Relaxed structures: Ta2MoN3

One point defect at a time was put into Ta2MoN3: N vacancy; Mo vacancy; Ta-on-Mo antisite. The perfect cell has 36 atoms. Its lattice was held, and the atoms relaxed.

Ta2MoN3 (P-62m), relaxed in r2SCAN:
{"group": "P-62m", "cell": {"a": 5.173, "c": 2.893}, "sites": [["Mo", "1a", 0, 0, 0], ["N", "3f", 0, 0.389, 0], ["Ta", "2d", "1/3", "2/3", 0.5]]}

A neutral N vacancy in Ta2MoN3 (P-62m), 36-atom cell, relaxed in r2SCAN:
35
Lattice="2.5865 -4.4799 -5.7864 -5.173 0 -5.7864 2.5865 4.4799 -5.7864" pbc="T T T"
N -1.009 -1.729 -14.481
Mo 0.028 0 -14.477
N -1.009 1.729 -14.481
N 2.029 0 -14.42
N -1.004 -1.779 -11.573
Mo -0.03 0 -11.568
N 1.985 0 -11.566
N -1.004 1.779 -11.573
Ta -0.003 -3.028 -10.138
Ta -2.576 -1.511 -10.137
Ta 2.582 -1.493 -10.129
Ta -2.576 1.511 -10.137
Ta 2.582 1.493 -10.129
Ta -0.003 3.028 -10.138
N 1.589 -2.745 -8.661
N -1.005 -1.745 -8.687
N -3.131 0 -8.733
Mo -0.014 0 -8.695
N 1.997 0 -8.673
N -1.005 1.745 -8.687
N 1.589 2.745 -8.661
Ta 0.004 -2.983 -7.221
Ta -2.59 -1.455 -7.23
Ta 2.597 -1.5 -7.227
Ta -2.59 1.455 -7.23
Ta 2.597 1.5 -7.227
Ta 0.004 2.983 -7.221
N 1.583 -2.735 -5.785
N -1.027 -1.755 -5.787
Mo -5.139 0 -5.788
Mo -0.067 0 -5.782
N 2.004 0 -5.788
N -1.027 1.755 -5.787
N 1.583 2.735 -5.785
Mo 0.044 0 -2.866

A neutral N vacancy in Ta2MoN3 (P-62m), 36-atom cell, relaxed in PBEsol:
35
Lattice="2.5731 -4.4568 -5.7653 -5.1463 0 -5.7653 2.5731 4.4568 -5.7653" pbc="T T T"
N -1.004 -1.718 -14.429
Mo 0.032 0 -14.426
N 2.025 0 -14.376
N -1.004 1.718 -14.429
N -1 -1.768 -11.53
Mo -0.029 0 -11.524
N 1.976 0 -11.524
N -1 1.768 -11.53
Ta -0.004 -3.003 -10.097
Ta -2.564 -1.503 -10.098
Ta 2.567 -1.485 -10.091
Ta -2.564 1.503 -10.098
Ta 2.567 1.485 -10.091
Ta -0.004 3.003 -10.097
N -1.001 -1.736 -8.656
N -3.113 0 -8.693
Mo -0.015 0 -8.66
N -1.001 1.736 -8.656
N 1.579 -2.73 -8.629
N 1.986 0 -8.64
N 1.579 2.73 -8.629
Ta 0.004 -2.968 -7.195
Ta -2.582 -1.459 -7.208
Ta 2.582 -1.493 -7.201
Ta -2.582 1.459 -7.208
Ta 2.582 1.493 -7.201
Ta 0.004 2.968 -7.195
N 1.577 -2.728 -5.763
N -1.027 -1.747 -5.768
Mo -5.088 0 -5.762
Mo -0.066 0 -5.764
N 1.991 0 -5.768
N -1.027 1.747 -5.768
N 1.577 2.728 -5.763
Mo 0.045 0 -2.86

A neutral Mo vacancy in Ta2MoN3 (P-62m), 36-atom cell, relaxed in r2SCAN:
{"group": "R3m", "cell": {"a": 8.96, "c": 17.359}, "sites": [["Mo", "3a", 0, 0, 0.1745], ["Mo", "3a", 0, 0, 0.3296], ["Mo", "3a", 0, 0, 0.4998], ["Mo", "3a", 0, 0, 0.6703], ["Mo", "3a", 0, 0, 0.8259], ["N", "9b", 0.0675, 0.5337, 0.6665], ["N", "9b", 0.0717, 0.5359, 0.334], ["N", "9b", 0.0723, 0.5361, 0.9994], ["N", "9b", 0.0749, 0.5375, 0.8342], ["N", "9b", 0.0756, 0.5378, 0.5001], ["N", "9b", 0.076, 0.538, 0.1658], ["Ta", "18c", 0.0009, 0.3381, 0.7492], ["Ta", "18c", 0.0011, 0.3306, 0.9174]]}

A neutral Mo vacancy in Ta2MoN3 (P-62m), 36-atom cell, relaxed in PBEsol:
{"group": "R3m", "cell": {"a": 8.914, "c": 17.296}, "sites": [["Mo", "3a", 0, 0, 0.1748], ["Mo", "3a", 0, 0, 0.3298], ["Mo", "3a", 0, 0, 0.5], ["Mo", "3a", 0, 0, 0.6703], ["Mo", "3a", 0, 0, 0.8255], ["N", "9b", 0.0682, 0.5341, 0.6665], ["N", "9b", 0.0717, 0.5358, 0.3339], ["N", "9b", 0.0721, 0.536, 0.9995], ["N", "9b", 0.0749, 0.5375, 0.8343], ["N", "9b", 0.0755, 0.5377, 0.4998], ["N", "9b", 0.0758, 0.5379, 0.166], ["Ta", "18c", 0.0006, 0.3378, 0.7493], ["Ta", "18c", 0.0013, 0.3309, 0.9174]]}

A neutral Ta-on-Mo antisite in Ta2MoN3 (P-62m), 36-atom cell, relaxed in r2SCAN:
{"group": "R3m", "cell": {"a": 8.96, "c": 17.359}, "sites": [["Mo", "3a", 0, 0, 0.1659], ["Mo", "3a", 0, 0, 0.3311], ["Mo", "3a", 0, 0, 0.5147], ["Mo", "3a", 0, 0, 0.6521], ["Mo", "3a", 0, 0, 0.8378], ["N", "9b", 0.0714, 0.5357, 0.3327], ["N", "9b", 0.0716, 0.5358, 0.6667], ["N", "9b", 0.0728, 0.5364, 0.4999], ["N", "9b", 0.073, 0.5365, 0.1679], ["N", "9b", 0.0736, 0.5368, 0.8326], ["N", "9b", 0.0741, 0.5371, 0.0003], ["Ta", "3a", 0, 0, 0.9983], ["Ta", "18c", 0.0013, 0.334, 0.9165], ["Ta", "18c", 0.0015, 0.3338, 0.4168]]}
